Relaxed structures: Ti4NiAgAl6

One point defect at a time was put into Ti4NiAgAl6: Ni-on-Al antisite (site 4 of 6); Ag-on-Ti antisite (next to 8 Al, 2 Ni and 2 Ti); O interstitial. The perfect cell has 24 atoms. Its lattice was held, and the atoms relaxed.

Ti4NiAgAl6 (Imm2), relaxed in r2SCAN:
{"group": "Imm2", "cell": {"a": 3.898, "b": 3.948, "c": 23.97}, "sites": [["Ag", "2b", 0, 0.5, 0.3319], ["Al", "2a", 0, 0, 0.2478], ["Al", "2a", 0, 0, 0.416], ["Al", "2a", 0, 0, 0.7496], ["Al", "2b", 0, 0.5, 0.0054], ["Al", "2b", 0, 0.5, 0.1583], ["Al", "2b", 0, 0.5, 0.5061], ["Ni", "2a", 0, 0, 0.5809], ["Ti", "2a", 0, 0, 0.0816], ["Ti", "2a", 0, 0, 0.9235], ["Ti", "2b", 0, 0.5, 0.6686], ["Ti", "2b", 0, 0.5, 0.8303]]}

Ti4NiAgAl6 (Imm2), relaxed in PBEsol:
{"group": "Imm2", "cell": {"a": 3.883, "b": 3.931, "c": 23.852}, "sites": [["Ag", "2b", 0, 0.5, 0.3321], ["Al", "2a", 0, 0, 0.2482], ["Al", "2a", 0, 0, 0.4154], ["Al", "2a", 0, 0, 0.7497], ["Al", "2b", 0, 0.5, 0.0055], ["Al", "2b", 0, 0.5, 0.158], ["Al", "2b", 0, 0.5, 0.5061], ["Ni", "2a", 0, 0, 0.5812], ["Ti", "2a", 0, 0, 0.0816], ["Ti", "2a", 0, 0, 0.9233], ["Ti", "2b", 0, 0.5, 0.6684], ["Ti", "2b", 0, 0.5, 0.8304]]}

A neutral Ni-on-Al antisite (site 4 of 6) in Ti4NiAgAl6 (Imm2), 24-atom cell, relaxed in r2SCAN:
24
Lattice="3.898 3.9478 0 3.898 -3.9478 0 1.949 1.9739 -11.9851" pbc="T T T"
Al 5.847 3.948 -11.958
Al 3.898 1.974 -11.789
Al 7.796 1.974 -11.791
Al 5.847 0 -11.68
Ni 3.884 0 -9.994
Ni 3.912 3.948 -9.994
Ti 1.948 1.715 -9.922
Ti 5.848 2.232 -9.922
Al 5.847 0 -8.308
Ti 3.898 1.974 -8
Ti 7.796 1.974 -8
Ni 5.847 3.948 -8.037
Al 3.865 -0.002 -6.079
Al 1.949 1.946 -6.13
Al 5.847 2.002 -6.13
Al 3.931 3.95 -6.079
Ti 3.898 -1.974 -4.099
Ag 5.847 0 -4.055
Ti 3.898 1.974 -4.113
Ag 1.949 0 -4.02
Al 5.844 -1.972 -2.018
Al 5.85 1.972 -2.018
Ti 3.898 -0.028 -1.826
Ti 7.796 0.028 -1.826

A neutral Ni-on-Al antisite (site 4 of 6) in Ti4NiAgAl6 (Imm2), 24-atom cell, relaxed in PBEsol:
24
Lattice="3.8827 3.9311 0 3.8827 -3.9311 0 1.9413 1.9655 -11.926" pbc="T T T"
Al 5.824 3.931 -11.898
Al 3.883 1.966 -11.73
Al 7.765 1.966 -11.732
Al 5.824 0 -11.616
Ni 3.864 0 -9.937
Ti 1.94 1.706 -9.867
Ti 5.825 2.225 -9.867
Ni 3.901 3.931 -9.937
Al 5.824 0 -8.27
Ti 3.883 1.966 -7.964
Ti 7.765 1.966 -7.964
Ni 5.824 3.931 -8.005
Al 1.941 1.937 -6.094
Al 5.824 1.994 -6.094
Al 3.852 -0.002 -6.047
Al 3.913 3.933 -6.047
Ti 3.883 -1.966 -4.077
Ti 3.883 1.966 -4.091
Ag 1.941 0 -3.998
Ag 5.824 0 -4.031
Al 5.822 -1.963 -2.027
Al 5.826 1.963 -2.027
Ti 3.883 -0.03 -1.823
Ti 7.765 0.031 -1.823

A neutral Ag-on-Ti antisite (next to 8 Al, 2 Ni and 2 Ti) in Ti4NiAgAl6 (Imm2), 24-atom cell, relaxed in r2SCAN:
24
Lattice="3.898 3.9478 0 3.898 -3.9478 0 1.949 1.9739 -11.9851" pbc="T T T"
Al 3.898 1.974 -11.912
Al 5.847 3.948 -11.853
Al 5.847 0 -11.849
Al 7.796 1.974 -11.767
Ni 3.897 0.024 -10.015
Ti 2.058 1.973 -10.04
Ti 5.738 1.974 -10.04
Ni 3.899 3.924 -10.015
Al 5.847 0 -8.2
Al 5.847 3.948 -8.2
Ti 7.796 1.974 -8.035
Ag 3.898 1.974 -7.87
Al 5.814 -1.974 -6.074
Al 5.879 1.974 -6.074
Al 3.896 -0.037 -5.994
Al 7.798 0.037 -5.994
Ti 3.898 1.974 -4.109
Ti 3.898 -1.974 -4.016
Ag 1.949 0 -4.023
Ag 5.847 0 -4.044
Al 1.963 1.958 -2.009
Al 5.833 1.99 -2.009
Ti 3.927 -0.008 -1.826
Ti 7.767 0.008 -1.826

A neutral Ag-on-Ti antisite (next to 8 Al, 2 Ni and 2 Ti) in Ti4NiAgAl6 (Imm2), 24-atom cell, relaxed in PBEsol:
24
Lattice="3.8827 3.9311 0 3.8827 -3.9311 0 1.9413 1.9655 -11.926" pbc="T T T"
Al 3.883 1.966 -11.853
Al 5.824 0 -11.787
Al 5.824 3.931 -11.791
Al 7.765 1.966 -11.712
Ni 3.881 0.023 -9.961
Ti 2.046 1.965 -9.99
Ti 5.719 1.966 -9.99
Ni 3.884 3.908 -9.961
Al 5.824 0 -8.169
Al 5.824 3.931 -8.169
Ti 7.765 1.966 -7.991
Ag 3.883 1.966 -7.835
Al 5.794 -1.966 -6.033
Al 3.881 -0.035 -5.961
Al 7.767 0.035 -5.961
Al 5.855 1.966 -6.033
Ti 3.883 1.966 -4.084
Ti 3.883 -1.966 -3.996
Ag 1.941 0 -3.999
Ag 5.824 0 -4.017
Al 1.957 1.952 -2.015
Al 5.809 1.979 -2.015
Ti 3.91 -0.01 -1.821
Ti 7.738 0.01 -1.821

A neutral O interstitial in Ti4NiAgAl6 (Imm2), 24-atom cell, relaxed in r2SCAN:
25
Lattice="3.898 3.9478 0 3.898 -3.9478 0 1.949 1.9739 -11.9851" pbc="T T T"
Al 5.837 0.039 -11.862
Al 5.836 3.964 -11.862
Al 3.896 2.002 -11.842
Al 7.776 2.002 -11.842
Ti 5.836 -1.946 -10.06
Ni 7.785 0.028 -10.061
Ti 5.836 2.002 -10.05
Ni 3.887 0.028 -10.049
Al 5.881 0.025 -8.238
Al 5.791 3.978 -8.238
Ti 3.887 1.968 -7.977
Ti 7.785 2.036 -7.977
Al 5.836 -1.946 -6.108
Al 3.887 0.028 -6.103
Al 7.785 0.028 -6.134
Al 5.836 2.002 -6.109
Ti 3.884 -1.886 -4.148
O 3.887 0.028 -4.078
Ti 3.89 1.941 -4.148
Ag 1.638 0.031 -3.995
Ag 6.136 0.025 -3.995
Al 5.836 -1.946 -1.995
Al 5.836 2.002 -1.995
Ti 3.887 0.028 -1.902
Ti 7.785 0.028 -1.752

A neutral O interstitial in Ti4NiAgAl6 (Imm2), 24-atom cell, relaxed in PBEsol:
25
Lattice="3.8827 3.9311 0 3.8827 -3.9311 0 1.9413 1.9655 -11.926" pbc="T T T"
Al 5.814 0.037 -11.802
Al 3.879 1.993 -11.784
Al 7.747 1.994 -11.784
Al 5.813 3.949 -11.802
Ti 5.813 -1.938 -10.012
Ni 3.872 0.028 -9.995
Ni 7.755 0.028 -10.008
Ti 5.813 1.993 -10.002
Al 5.857 0.025 -8.208
Al 5.77 3.961 -8.208
Ti 3.872 1.957 -7.945
Ti 7.754 2.03 -7.945
Al 5.813 -1.938 -6.065
Al 3.872 0.028 -6.082
Al 7.755 0.028 -6.103
Al 5.813 1.993 -6.067
Ti 3.869 -1.873 -4.122
Ti 3.874 1.929 -4.122
Ag 1.636 0.03 -3.985
O 3.872 0.028 -4.003
Ag 6.108 0.025 -3.985
Al 5.813 -1.938 -2.003
Al 5.813 1.993 -2.003
Ti 3.872 0.028 -1.884
Ti 7.755 0.028 -1.751
